Relaxed structures: YTiPd6

In YTiPd6, a fraction x of the Pd atoms was replaced by Cu. Every composition used one cell of 8 atoms with 6 of these sites, and the atoms and the lattice relaxed.

YTiPd6 (Pmm2), relaxed in HSE06:
{"group": "Pmm2", "cell": {"a": 4.488, "b": 5.75, "c": 4.991}, "sites": [["Pd", "1b", 0, 0.5, 0.0026], ["Pd", "1c", 0.5, 0, 0.3557], ["Pd", "2g", 0, 0.2607, 0.4918], ["Pd", "2h", 0.5, 0.2643, 0.8289], ["Ti", "1d", 0.5, 0.5, 0.3304], ["Y", "1a", 0, 0, 0.9975]]}

YTiPd6 (Pmm2), relaxed in HSE12s:
{"group": "Pmm2", "cell": {"a": 4.49, "b": 5.746, "c": 4.98}, "sites": [["Pd", "1b", 0, 0.5, 0.0034], ["Pd", "1c", 0.5, 0, 0.3548], ["Pd", "2g", 0, 0.261, 0.4914], ["Pd", "2h", 0.5, 0.2641, 0.8293], ["Ti", "1d", 0.5, 0.5, 0.3311], ["Y", "1a", 0, 0, 0.9971]]}

YTiCu2Pd4 (Pmm2), relaxed in PBEsol:
{"group": "Pmm2", "cell": {"a": 4.474, "b": 5.64, "c": 4.805}, "sites": [["Cu", "1b", 0, 0.5, 0.9854], ["Cu", "1c", 0.5, 0, 0.3833], ["Pd", "2g", 0, 0.2608, 0.4826], ["Pd", "2h", 0.5, 0.2651, 0.837], ["Ti", "1d", 0.5, 0.5, 0.3226], ["Y", "1a", 0, 0, 0.9973]]}

YTiCu2Pd4 (Pmm2), relaxed in HSE06:
{"group": "Pmm2", "cell": {"a": 4.548, "b": 5.737, "c": 4.801}, "sites": [["Cu", "1b", 0, 0.5, 0.9811], ["Cu", "1c", 0.5, 0, 0.3836], ["Pd", "2g", 0, 0.2631, 0.4761], ["Pd", "2h", 0.5, 0.2648, 0.8443], ["Ti", "1d", 0.5, 0.5, 0.333], ["Y", "1a", 0, 0, 0.9892]]}

YTiCu2Pd4 (Pmm2), relaxed in HSE12s:
{"group": "Pmm2", "cell": {"a": 4.557, "b": 5.766, "c": 4.775}, "sites": [["Cu", "1b", 0, 0.5, 0.9773], ["Cu", "1c", 0.5, 0, 0.3857], ["Pd", "2g", 0, 0.2638, 0.4726], ["Pd", "2h", 0.5, 0.2651, 0.8479], ["Ti", "1d", 0.5, 0.5, 0.3389], ["Y", "1a", 0, 0, 0.9849]]}

YTiCu3Pd3 (Pm), relaxed in PBEsol:
{"group": "Pm", "cell": {"a": 4.957, "b": 4.453, "c": 5.403, "beta": 91.13}, "sites": [["Cu", "1a", 0.5026, 0, 0.74], ["Cu", "1b", 0.3831, 0.5, 0], ["Cu", "1b", 0.8034, 0.5, 0.2667], ["Pd", "1a", 0.0097, 0, 0.4983], ["Pd", "1a", 0.507, 0, 0.2592], ["Pd", "1b", 0.8013, 0.5, 0.7362], ["Ti", "1b", 0.3049, 0.5, 0.5004], ["Y", "1a", 0.0157, 0, 0.9993]]}

YTiCu3Pd3 (Pm), relaxed in HSE06:
{"group": "Pm", "cell": {"a": 5.0, "b": 4.529, "c": 5.446, "beta": 91.31}, "sites": [["Cu", "1a", 0.5063, 0, 0.7371], ["Cu", "1b", 0.3791, 0.5, 0.9992], ["Cu", "1b", 0.8022, 0.5, 0.2668], ["Pd", "1a", 0.0148, 0, 0.5001], ["Pd", "1a", 0.5069, 0, 0.2603], ["Pd", "1b", 0.8017, 0.5, 0.7373], ["Ti", "1b", 0.3021, 0.5, 0.4986], ["Y", "1a", 0.0146, 0, 0.0006]]}

YTiCu3Pd3 (Pm), relaxed in HSE12s:
{"group": "Pm", "cell": {"a": 5.003, "b": 4.534, "c": 5.454, "beta": 91.46}, "sites": [["Cu", "1a", 0.5072, 0, 0.7368], ["Cu", "1b", 0.3794, 0.5, 0.9985], ["Cu", "1b", 0.8016, 0.5, 0.2669], ["Pd", "1a", 0.0159, 0, 0.5011], ["Pd", "1a", 0.5065, 0, 0.2612], ["Pd", "1b", 0.802, 0.5, 0.7368], ["Ti", "1b", 0.3013, 0.5, 0.497], ["Y", "1a", 0.0139, 0, 0.0015]]}

YTiCu5Pd (Pmm2), relaxed in PBEsol:
{"group": "Pmm2", "cell": {"a": 4.328, "b": 5.616, "c": 4.75}, "sites": [["Cu", "1c", 0.5, 0, 0.4125], ["Cu", "2g", 0, 0.2754, 0.5041], ["Cu", "2h", 0.5, 0.2835, 0.7967], ["Pd", "1b", 0, 0.5, 0.0001], ["Ti", "1d", 0.5, 0.5, 0.3042], ["Y", "1a", 0, 0, 0.0093]]}

YTiCu5Pd (Pmm2), relaxed in HSE06:
{"group": "Pmm2", "cell": {"a": 4.411, "b": 5.672, "c": 4.82}, "sites": [["Cu", "1c", 0.5, 0, 0.4053], ["Cu", "2g", 0, 0.2793, 0.5078], ["Cu", "2h", 0.5, 0.2824, 0.7948], ["Pd", "1b", 0, 0.5, 0.006], ["Ti", "1d", 0.5, 0.5, 0.2988], ["Y", "1a", 0, 0, 0.0123]]}

YTiCu5Pd (Pmm2), relaxed in HSE12s:
{"group": "Pmm2", "cell": {"a": 4.419, "b": 5.679, "c": 4.843}, "sites": [["Cu", "1c", 0.5, 0, 0.4047], ["Cu", "2g", 0, 0.28, 0.5091], ["Cu", "2h", 0.5, 0.2823, 0.7939], ["Pd", "1b", 0, 0.5, 0.0075], ["Ti", "1d", 0.5, 0.5, 0.296], ["Y", "1a", 0, 0, 0.0135]]}

YTiCu6 (Pmm2), relaxed in HSE06:
{"group": "Pmm2", "cell": {"a": 4.38, "b": 5.854, "c": 4.595}, "sites": [["Cu", "1b", 0, 0.5, 0.989], ["Cu", "1c", 0.5, 0, 0.4089], ["Cu", "2g", 0, 0.2881, 0.4954], ["Cu", "2h", 0.5, 0.287, 0.8139], ["Ti", "1d", 0.5, 0.5, 0.3135], ["Y", "1a", 0, 0, 0.9978]]}

YTiCu6 (Pmm2), relaxed in HSE12s:
{"group": "Pmm2", "cell": {"a": 4.396, "b": 5.875, "c": 4.611}, "sites": [["Cu", "1b", 0, 0.5, 0.9878], ["Cu", "1c", 0.5, 0, 0.4103], ["Cu", "2g", 0, 0.2883, 0.4955], ["Cu", "2h", 0.5, 0.2869, 0.814], ["Ti", "1d", 0.5, 0.5, 0.3124], ["Y", "1a", 0, 0, 0.9981]]}
